Relaxed structures: CdSiP2

In CdSiP2, one Si atom in 10 was replaced by Mn, Cu or Te. All runs used one cell of 40 atoms, in which the atoms and the lattice relaxed.

Mn substituting for Si in CdSiP2 (I-42d), 1 in 10, spin-polarized, relaxed in r2SCAN:
{"group": "I-4", "cell": {"a": 12.715, "c": 10.558}, "sites": [["Cd", "2b", 0, 0, 0.5], ["Cd", "2d", 0, 0.5, 0.75], ["Cd", "8g", 0.0969, 0.7016, 0.0044], ["Cd", "8g", 0.0994, 0.1995, 0.2518], ["Mn", "2a", 0, 0, 0], ["P", "8g", 0.0309, 0.3596, 0.3755], ["P", "8g", 0.04, 0.8307, 0.6237], ["P", "8g", 0.0621, 0.8692, 0.1316], ["P", "8g", 0.0679, 0.3404, 0.874], ["P", "8g", 0.2353, 0.7566, 0.379], ["Si", "2c", 0, 0.5, 0.25], ["Si", "8g", 0.101, 0.6992, 0.5009], ["Si", "8g", 0.1026, 0.2021, 0.7454]]}

Mn substituting for Si in CdSiP2 (I-42d), 1 in 10, spin-polarized, relaxed in PBEsol:
{"group": "I-4", "cell": {"a": 12.597, "c": 10.534}, "sites": [["Cd", "2b", 0, 0, 0.5], ["Cd", "2d", 0, 0.5, 0.75], ["Cd", "8g", 0.097, 0.7013, 0.0047], ["Cd", "8g", 0.0984, 0.1993, 0.2495], ["Mn", "2a", 0, 0, 0], ["P", "8g", 0.0322, 0.3582, 0.3749], ["P", "8g", 0.0409, 0.8327, 0.6249], ["P", "8g", 0.0609, 0.8712, 0.1266], ["P", "8g", 0.0667, 0.3411, 0.8745], ["P", "8g", 0.2362, 0.7564, 0.3786], ["Si", "2c", 0, 0.5, 0.25], ["Si", "8g", 0.1008, 0.6999, 0.5012], ["Si", "8g", 0.1024, 0.2016, 0.7467]]}

Mn substituting for Si in CdSiP2 (I-42d), 1 in 10, spin-polarized, relaxed in r2SCAN+rVV10:
{"group": "I-4", "cell": {"a": 12.68, "c": 10.517}, "sites": [["Cd", "2b", 0, 0, 0.5], ["Cd", "2d", 0, 0.5, 0.75], ["Cd", "8g", 0.0968, 0.7015, 0.0046], ["Cd", "8g", 0.0993, 0.1994, 0.2516], ["Mn", "2a", 0, 0, 0], ["P", "8g", 0.031, 0.3594, 0.3754], ["P", "8g", 0.0401, 0.8309, 0.6237], ["P", "8g", 0.062, 0.8692, 0.1313], ["P", "8g", 0.0677, 0.3405, 0.874], ["P", "8g", 0.2356, 0.7565, 0.379], ["Si", "2c", 0, 0.5, 0.25], ["Si", "8g", 0.1011, 0.6993, 0.5009], ["Si", "8g", 0.1026, 0.2022, 0.7454]]}

Cu substituting for Si in CdSiP2 (I-42d), 1 in 10, spin-polarized, relaxed in r2SCAN:
{"group": "I-4", "cell": {"a": 12.702, "c": 10.523}, "sites": [["Cd", "2b", 0, 0, 0.5], ["Cd", "2d", 0, 0.5, 0.75], ["Cd", "8g", 0.0973, 0.7042, 0.0053], ["Cd", "8g", 0.0977, 0.1996, 0.2516], ["Cu", "2a", 0, 0, 0], ["P", "8g", 0.0316, 0.36, 0.3764], ["P", "8g", 0.0404, 0.8307, 0.6237], ["P", "8g", 0.0603, 0.8722, 0.1297], ["P", "8g", 0.0671, 0.3399, 0.8744], ["P", "8g", 0.2349, 0.756, 0.3776], ["Si", "2c", 0, 0.5, 0.25], ["Si", "8g", 0.1012, 0.6987, 0.5011], ["Si", "8g", 0.1021, 0.2005, 0.7467]]}

Cu substituting for Si in CdSiP2 (I-42d), 1 in 10, spin-polarized, relaxed in PBEsol:
{"group": "I-4", "cell": {"a": 12.589, "c": 10.526}, "sites": [["Cd", "2b", 0, 0, 0.5], ["Cd", "2d", 0, 0.5, 0.75], ["Cd", "8g", 0.0972, 0.7044, 0.0056], ["Cd", "8g", 0.0974, 0.2002, 0.2518], ["Cu", "2a", 0, 0, 0], ["P", "8g", 0.033, 0.3594, 0.3768], ["P", "8g", 0.0411, 0.8323, 0.6241], ["P", "8g", 0.059, 0.8718, 0.1288], ["P", "8g", 0.0656, 0.3403, 0.8742], ["P", "8g", 0.2365, 0.7551, 0.3777], ["Si", "2c", 0, 0.5, 0.25], ["Si", "8g", 0.1014, 0.6988, 0.5014], ["Si", "8g", 0.1024, 0.2001, 0.7469]]}

Cu substituting for Si in CdSiP2 (I-42d), 1 in 10, spin-polarized, relaxed in r2SCAN+rVV10:
{"group": "I-4", "cell": {"a": 12.669, "c": 10.476}, "sites": [["Cd", "2b", 0, 0, 0.5], ["Cd", "2d", 0, 0.5, 0.75], ["Cd", "8g", 0.0973, 0.7041, 0.0054], ["Cd", "8g", 0.0976, 0.1996, 0.2515], ["Cu", "2a", 0, 0, 0], ["P", "8g", 0.0318, 0.3598, 0.3764], ["P", "8g", 0.0405, 0.831, 0.6238], ["P", "8g", 0.0602, 0.8721, 0.1293], ["P", "8g", 0.0668, 0.34, 0.8744], ["P", "8g", 0.2352, 0.7559, 0.3776], ["Si", "2c", 0, 0.5, 0.25], ["Si", "8g", 0.1012, 0.6988, 0.5011], ["Si", "8g", 0.1021, 0.2005, 0.7468]]}

Cu substituting for Si in CdSiP2 (I-42d), 1 in 10, spin-polarized, relaxed in HSE06 (doubtful: the run may have ended in a false, metastable or unconverged electronic or spin state):
{"group": "I-4", "cell": {"a": 12.649, "c": 10.637}, "sites": [["Cd", "2b", 0, 0, 0.5], ["Cd", "2d", 0, 0.5, 0.75], ["Cd", "8g", 0.0964, 0.7092, 0.0048], ["Cd", "8g", 0.0995, 0.2002, 0.2569], ["Cu", "2a", 0, 0, 0], ["P", "8g", 0.0336, 0.362, 0.3778], ["P", "8g", 0.0405, 0.8291, 0.621], ["P", "8g", 0.0575, 0.8748, 0.1377], ["P", "8g", 0.0665, 0.3387, 0.8738], ["P", "8g", 0.2343, 0.7546, 0.3775], ["Si", "2c", 0, 0.5, 0.25], ["Si", "8g", 0.1006, 0.6966, 0.5], ["Si", "8g", 0.1018, 0.2008, 0.7438]]}

Cu substituting for Si in CdSiP2 (I-42d), 1 in 10, spin-polarized, relaxed in HSEsol (doubtful: the run may have ended in a false, metastable or unconverged electronic or spin state):
{"group": "I-4", "cell": {"a": 12.523, "c": 10.585}, "sites": [["Cd", "2b", 0, 0, 0.5], ["Cd", "2d", 0, 0.5, 0.75], ["Cd", "8g", 0.0965, 0.7095, 0.0047], ["Cd", "8g", 0.0994, 0.2005, 0.2566], ["Cu", "2a", 0, 0, 0], ["P", "8g", 0.0348, 0.3617, 0.378], ["P", "8g", 0.041, 0.8301, 0.6212], ["P", "8g", 0.0567, 0.8747, 0.1366], ["P", "8g", 0.0656, 0.339, 0.8738], ["P", "8g", 0.235, 0.7543, 0.3774], ["Si", "2c", 0, 0.5, 0.25], ["Si", "8g", 0.1005, 0.6966, 0.5001], ["Si", "8g", 0.1017, 0.2005, 0.7442]]}

Te substituting for Si in CdSiP2 (I-42d), 1 in 10, relaxed in r2SCAN:
{"group": "I-4", "cell": {"a": 12.786, "c": 10.706}, "sites": [["Cd", "2b", 0, 0, 0.5], ["Cd", "2d", 0, 0.5, 0.75], ["Cd", "8g", 0.0951, 0.6984, 0.0045], ["Cd", "8g", 0.1063, 0.2019, 0.2633], ["P", "8g", 0.0286, 0.3619, 0.3775], ["P", "8g", 0.038, 0.8288, 0.6202], ["P", "8g", 0.064, 0.8503, 0.1541], ["P", "8g", 0.0685, 0.3397, 0.8719], ["P", "8g", 0.2392, 0.7547, 0.383], ["Si", "2c", 0, 0.5, 0.25], ["Si", "8g", 0.1023, 0.6977, 0.5008], ["Si", "8g", 0.1054, 0.2057, 0.7392], ["Te", "2a", 0, 0, 0]]}

Te substituting for Si in CdSiP2 (I-42d), 1 in 10, relaxed in PBEsol:
{"group": "I-4", "cell": {"a": 12.674, "c": 10.707}, "sites": [["Cd", "2b", 0, 0, 0.5], ["Cd", "2d", 0, 0.5, 0.75], ["Cd", "8g", 0.0952, 0.6985, 0.0042], ["Cd", "8g", 0.1066, 0.202, 0.2633], ["P", "8g", 0.03, 0.3612, 0.3775], ["P", "8g", 0.0387, 0.8303, 0.6203], ["P", "8g", 0.0629, 0.8491, 0.1535], ["P", "8g", 0.0672, 0.3404, 0.8721], ["P", "8g", 0.2404, 0.7542, 0.3825], ["Si", "2c", 0, 0.5, 0.25], ["Si", "8g", 0.1023, 0.6978, 0.5006], ["Si", "8g", 0.1053, 0.2057, 0.7397], ["Te", "2a", 0, 0, 0]]}

Te substituting for Si in CdSiP2 (I-42d), 1 in 10, relaxed in r2SCAN+rVV10:
{"group": "I-4", "cell": {"a": 12.747, "c": 10.668}, "sites": [["Cd", "2b", 0, 0, 0.5], ["Cd", "2d", 0, 0.5, 0.75], ["Cd", "8g", 0.0948, 0.6987, 0.0046], ["Cd", "8g", 0.1068, 0.202, 0.2638], ["P", "8g", 0.0289, 0.3619, 0.3776], ["P", "8g", 0.038, 0.8289, 0.62], ["P", "8g", 0.0636, 0.8502, 0.1546], ["P", "8g", 0.0683, 0.3398, 0.8718], ["P", "8g", 0.2395, 0.7545, 0.3832], ["Si", "2c", 0, 0.5, 0.25], ["Si", "8g", 0.1023, 0.6976, 0.5007], ["Si", "8g", 0.1055, 0.2058, 0.7391], ["Te", "2a", 0, 0, 0]]}

Te substituting for Si in CdSiP2 (I-42d), 1 in 10, relaxed in HSE06:
{"group": "I-4", "cell": {"a": 12.787, "c": 10.7}, "sites": [["Cd", "2b", 0, 0, 0.5], ["Cd", "2d", 0, 0.5, 0.75], ["Cd", "8g", 0.0953, 0.6981, 0.0046], ["Cd", "8g", 0.1061, 0.2019, 0.2626], ["P", "8g", 0.0283, 0.3618, 0.3772], ["P", "8g", 0.0381, 0.8288, 0.6204], ["P", "8g", 0.064, 0.8511, 0.153], ["P", "8g", 0.0687, 0.3397, 0.8721], ["P", "8g", 0.2388, 0.7551, 0.383], ["Si", "2c", 0, 0.5, 0.25], ["Si", "8g", 0.1023, 0.6979, 0.5008], ["Si", "8g", 0.1052, 0.2056, 0.7395], ["Te", "2a", 0, 0, 0]]}

Te substituting for Si in CdSiP2 (I-42d), 1 in 10, relaxed in HSEsol:
{"group": "I-4", "cell": {"a": 12.663, "c": 10.649}, "sites": [["Cd", "2b", 0, 0, 0.5], ["Cd", "2d", 0, 0.5, 0.75], ["Cd", "8g", 0.0952, 0.6983, 0.0044], ["Cd", "8g", 0.1064, 0.202, 0.2628], ["P", "8g", 0.0293, 0.3614, 0.3773], ["P", "8g", 0.0385, 0.8297, 0.6204], ["P", "8g", 0.0633, 0.8502, 0.153], ["P", "8g", 0.0679, 0.3401, 0.8721], ["P", "8g", 0.2397, 0.7547, 0.3828], ["Si", "2c", 0, 0.5, 0.25], ["Si", "8g", 0.1023, 0.6979, 0.5007], ["Si", "8g", 0.1052, 0.2056, 0.7396], ["Te", "2a", 0, 0, 0]]}
